Relaxed structures: CaW2O6

In CaW2O6, every Ca atom was replaced by Mg, Sr or Ba. Each began in the structure of CaW2O6, and the atoms and the lattice relaxed within its symmetry.

CaW2O6 (P-31m), unstable to distortion according to a learned potential, relaxed in r2SCAN (VASP):
{"group": "P-31m", "cell": {"a": 5.105, "c": 5.199}, "sites": [["Ca", "1a", 0, 0, 0], ["O", "6k", 0, 0.356, 0.2882], ["W", "2d", "1/3", "2/3", 0.5]]}

CaW2O6 (P-31m), unstable to distortion according to a learned potential, relaxed in PBEsol (VASP):
{"group": "P-31m", "cell": {"a": 5.055, "c": 5.239}, "sites": [["Ca", "1a", 0, 0, 0], ["O", "6k", 0, 0.3536, 0.2875], ["W", "2d", "1/3", "2/3", 0.5]]}

CaW2O6 (P-31m), unstable to distortion according to a learned potential, relaxed in vdW-DF2 (VASP) (doubtful: it relaxed to a cell whose proportions differ from the given one's by over 8%):
{"group": "P-31m", "cell": {"a": 5.369, "c": 4.999}, "sites": [["Ca", "1a", 0, 0, 0], ["O", "6k", 0, 0.3606, 0.2882], ["W", "2d", "1/3", "2/3", 0.5]]}

MgW2O6 (P-31m), unstable to distortion according to a learned potential, relaxed in PBEsol (VASP):
{"group": "P-31m", "cell": {"a": 4.957, "c": 4.703}, "sites": [["Mg", "1a", 0, 0, 0], ["O", "6k", 0, 0.3395, 0.2635], ["W", "2d", "1/3", "2/3", 0.5]]}

SrW2O6 (P-31m), unstable to distortion according to a learned potential, relaxed in PBEsol (VASP):
{"group": "P-31m", "cell": {"a": 5.351, "c": 5.144}, "sites": [["O", "6k", 0, 0.3776, 0.299], ["Sr", "1a", 0, 0, 0], ["W", "2d", "1/3", "2/3", 0.5]]}

BaW2O6 (P-31m), unstable to distortion according to a learned potential, relaxed in PBEsol (VASP):
{"group": "P-31m", "cell": {"a": 5.408, "c": 5.43}, "sites": [["Ba", "1a", 0, 0, 0], ["O", "6k", 0, 0.393, 0.3061], ["W", "2d", "1/3", "2/3", 0.5]]}

BaW2O6 (P-31m), unstable to distortion according to a learned potential, relaxed in vdW-DF2 (VASP):
{"group": "P-31m", "cell": {"a": 5.548, "c": 5.561}, "sites": [["Ba", "1a", 0, 0, 0], ["O", "6k", 0, 0.3925, 0.3074], ["W", "2d", "1/3", "2/3", 0.5]]}

SrW2O6 (P-31m), held on the lattice of CaW2O6, relaxed in r2SCAN (VASP):
{"group": "P-31m", "cell": {"a": 5.103, "c": 5.205}, "sites": [["O", "6k", 0, 0.3664, 0.2876], ["Sr", "1a", 0, 0, 0], ["W", "2d", "1/3", "2/3", 0.5]]}

SrW2O6 (P-31m), held on the lattice of CaW2O6, relaxed in PBEsol (VASP):
{"group": "P-31m", "cell": {"a": 5.053, "c": 5.242}, "sites": [["O", "6k", 0, 0.3639, 0.2869], ["Sr", "1a", 0, 0, 0], ["W", "2d", "1/3", "2/3", 0.5]]}
